Relaxed structures: NbRuPt2

The amount of Cu in NbRuPt2 was varied, by putting it in place of one Pt atom in cells of 32, 16 and 8 atoms. In each cell the atoms and the lattice relaxed.

NbRuPt2 (P4/mmm), relaxed in LDA (GPAW):
{"group": "P4/mmm", "cell": {"a": 3.816, "c": 4.0}, "sites": [["Nb", "1a", 0, 0, 0], ["Pt", "2e", 0, 0.5, 0.5], ["Ru", "1c", 0.5, 0.5, 0]]}

Cu substituting for Pt in NbRuPt2 (P4/mmm), 6.25% Cu, relaxed in r2SCAN (our DFT code):
{"group": "Fmmm", "cell": {"a": 8.11, "b": 15.388, "c": 15.443}, "sites": [["Cu", "4b", 0, 0, 0.5], ["Nb", "16j", 0.25, 0.25, 0.1258], ["Nb", "16n", 0.2491, 0, 0.3764], ["Pt", "4a", 0, 0, 0], ["Pt", "8c", 0, 0.25, 0.25], ["Pt", "8h", 0, 0.2491, 0.5], ["Pt", "8i", 0, 0, 0.2501], ["Pt", "16m", 0, 0.1228, 0.3762], ["Pt", "16m", 0, 0.1252, 0.1252], ["Ru", "16k", 0.25, 0.1257, 0.25], ["Ru", "16o", 0.2489, 0.1235, 0.5]]}

Cu substituting for Pt in NbRuPt2 (P4/mmm), 6.25% Cu, relaxed in PBEsol (our DFT code):
{"group": "Fmmm", "cell": {"a": 8.055, "b": 15.319, "c": 15.367}, "sites": [["Cu", "4a", 0, 0, 0], ["Nb", "16j", 0.25, 0.25, 0.1256], ["Nb", "16n", 0.249, 0, 0.1237], ["Pt", "4b", 0, 0, 0.5], ["Pt", "8c", 0, 0.25, 0.25], ["Pt", "8h", 0, 0.2492, 0], ["Pt", "8i", 0, 0, 0.25], ["Pt", "16m", 0, 0.123, 0.1239], ["Pt", "16m", 0, 0.1251, 0.3748], ["Ru", "16k", 0.25, 0.1255, 0.25], ["Ru", "16o", 0.2489, 0.1237, 0]]}

Cu substituting for Pt in NbRuPt2 (P4/mmm), 6.25% Cu, relaxed in HSE06 (our DFT code):
{"group": "Fmmm", "cell": {"a": 8.083, "b": 15.303, "c": 15.364}, "sites": [["Cu", "4a", 0, 0, 0], ["Nb", "16j", 0.25, 0.25, 0.126], ["Nb", "16n", 0.2493, 0, 0.1235], ["Pt", "4b", 0, 0, 0.5], ["Pt", "8c", 0, 0.25, 0.25], ["Pt", "8h", 0, 0.2489, 0], ["Pt", "8i", 0, 0, 0.2497], ["Pt", "16m", 0, 0.1227, 0.124], ["Pt", "16m", 0, 0.1251, 0.3748], ["Ru", "16k", 0.25, 0.1258, 0.25], ["Ru", "16o", 0.2495, 0.1237, 0]]}

Cu substituting for Pt in NbRuPt2 (P4/mmm), 12.5% Cu, relaxed in r2SCAN (our DFT code):
{"group": "Immm", "cell": {"a": 7.662, "b": 7.713, "c": 8.104}, "sites": [["Cu", "2d", 0, 0.5, 0], ["Nb", "8l", 0, 0.2539, 0.2493], ["Pt", "2a", 0, 0, 0], ["Pt", "2b", 0, 0.5, 0.5], ["Pt", "2c", 0, 0, 0.5], ["Pt", "8n", 0.2455, 0.2529, 0], ["Ru", "8m", 0.2452, 0.5, 0.2496]]}

Cu substituting for Pt in NbRuPt2 (P4/mmm), 12.5% Cu, relaxed in PBEsol (our DFT code):
{"group": "Immm", "cell": {"a": 7.629, "b": 7.672, "c": 8.051}, "sites": [["Cu", "2d", 0, 0.5, 0], ["Nb", "8l", 0, 0.2533, 0.2493], ["Pt", "2a", 0, 0, 0], ["Pt", "2b", 0, 0.5, 0.5], ["Pt", "2c", 0, 0, 0.5], ["Pt", "8n", 0.246, 0.2528, 0], ["Ru", "8m", 0.2462, 0.5, 0.2497]]}

Cu substituting for Pt in NbRuPt2 (P4/mmm), 12.5% Cu, relaxed in HSE06 (our DFT code):
{"group": "Immm", "cell": {"a": 7.624, "b": 7.676, "c": 8.077}, "sites": [["Cu", "2d", 0, 0.5, 0], ["Nb", "8l", 0, 0.2543, 0.2497], ["Pt", "2a", 0, 0, 0], ["Pt", "2b", 0, 0.5, 0.5], ["Pt", "2c", 0, 0, 0.5], ["Pt", "8n", 0.2455, 0.2524, 0], ["Ru", "8m", 0.2456, 0.5, 0.2501]]}

Cu substituting for Pt in NbRuPt2 (P4/mmm), 25% Cu, relaxed in r2SCAN (our DFT code):
8
Lattice="-3.7676 3.8474 0 -3.7676 -3.8474 0 0 -3.8474 4.0827" pbc="T T T"
Ru -1.884 -1.924 0
Nb -3.768 0 0
Nb 0 0 0
Ru -1.884 1.924 0
Pt -1.884 -3.847 2.041
Cu -3.768 -1.924 2.041
Pt 0 -1.924 2.041
Pt -1.884 0 2.041

Cu substituting for Pt in NbRuPt2 (P4/mmm), 25% Cu, relaxed in PBEsol (our DFT code):
8
Lattice="-3.7569 3.8258 0 -3.7569 -3.8258 0 0 -3.8258 4.0517" pbc="T T T"
Ru -1.878 -1.913 0
Nb -3.757 0 0
Nb 0 0 0
Ru -1.878 1.913 0
Pt -1.878 -3.826 2.026
Cu -3.757 -1.913 2.026
Pt 0 -1.913 2.026
Pt -1.878 0 2.026

Cu substituting for Pt in NbRuPt2 (P4/mmm), 25% Cu, relaxed in LDA (GPAW):
8
Lattice="-3.7284 3.7939 0 -3.7284 -3.7939 0 0 -3.7939 4.0211" pbc="T T T"
Ru -1.864 -1.897 0
Nb -3.728 0 0
Nb 0 0 0
Ru -1.864 1.897 0
Pt -1.864 -3.794 2.011
Cu -3.728 -1.897 2.011
Pt 0 -1.897 2.011
Pt -1.864 0 2.011

Cu substituting for Pt in NbRuPt2 (P4/mmm), 25% Cu, relaxed in HSE06 (our DFT code):
8
Lattice="-3.7435 3.8324 0 -3.7435 -3.8324 0 0 -3.8324 4.0764" pbc="T T T"
Ru -1.872 -1.916 0
Nb -3.743 0 0
Nb 0 0 0
Ru -1.872 1.916 0
Pt -1.872 -3.832 2.038
Cu -3.743 -1.916 2.038
Pt 0 -1.916 2.038
Pt -1.872 0 2.038
